Relaxed structures: Hg3Zn

The crystal structure of Hg3Zn was changed from Pm-3m to Fm-3m or I4/mmm. The composition was held, and the atoms and the lattice relaxed within each structure's symmetry.

Hg3Zn (Pm-3m), unstable to distortion according to a learned potential, relaxed in PBEsol (VASP):
{"group": "Pm-3m", "cell": {"a": 4.378}, "sites": [["Hg", "3d", 0, 0, 0.5], ["Zn", "1b", 0.5, 0.5, 0.5]]}

Hg3Zn (Pm-3m), unstable to distortion according to a learned potential, relaxed in PBE+D4 (CP2K):
{"group": "Pm-3m", "cell": {"a": 4.445}, "sites": [["Hg", "3d", 0, 0, 0.5], ["Zn", "1b", 0.5, 0.5, 0.5]]}

Hg3Zn (Fm-3m), unstable to distortion according to a learned potential, relaxed in PBEsol (VASP):
{"group": "Fm-3m", "cell": {"a": 7.019}, "sites": [["Hg", "4b", 0, 0, 0.5], ["Hg", "8c", 0.25, 0.25, 0.25], ["Zn", "4a", 0, 0, 0]]}

Hg3Zn (Fm-3m), unstable to distortion according to a learned potential, relaxed in PBE+D4 (CP2K):
{"group": "Fm-3m", "cell": {"a": 7.144}, "sites": [["Hg", "4b", 0, 0, 0.5], ["Hg", "8c", 0.25, 0.25, 0.25], ["Zn", "4a", 0, 0, 0]]}

Hg3Zn (I4/mmm), unstable to distortion according to a learned potential, relaxed in PBEsol (VASP):
{"group": "I4/mmm", "cell": {"a": 4.369, "c": 8.782}, "sites": [["Hg", "2b", 0, 0, 0.5], ["Hg", "4d", 0, 0.5, 0.25], ["Zn", "2a", 0, 0, 0]]}

Hg3Zn (I4/mmm), unstable to distortion according to a learned potential, relaxed in PBE+D4 (CP2K):
{"group": "I4/mmm", "cell": {"a": 4.422, "c": 8.997}, "sites": [["Hg", "2b", 0, 0, 0.5], ["Hg", "4d", 0, 0.5, 0.25], ["Zn", "2a", 0, 0, 0]]}
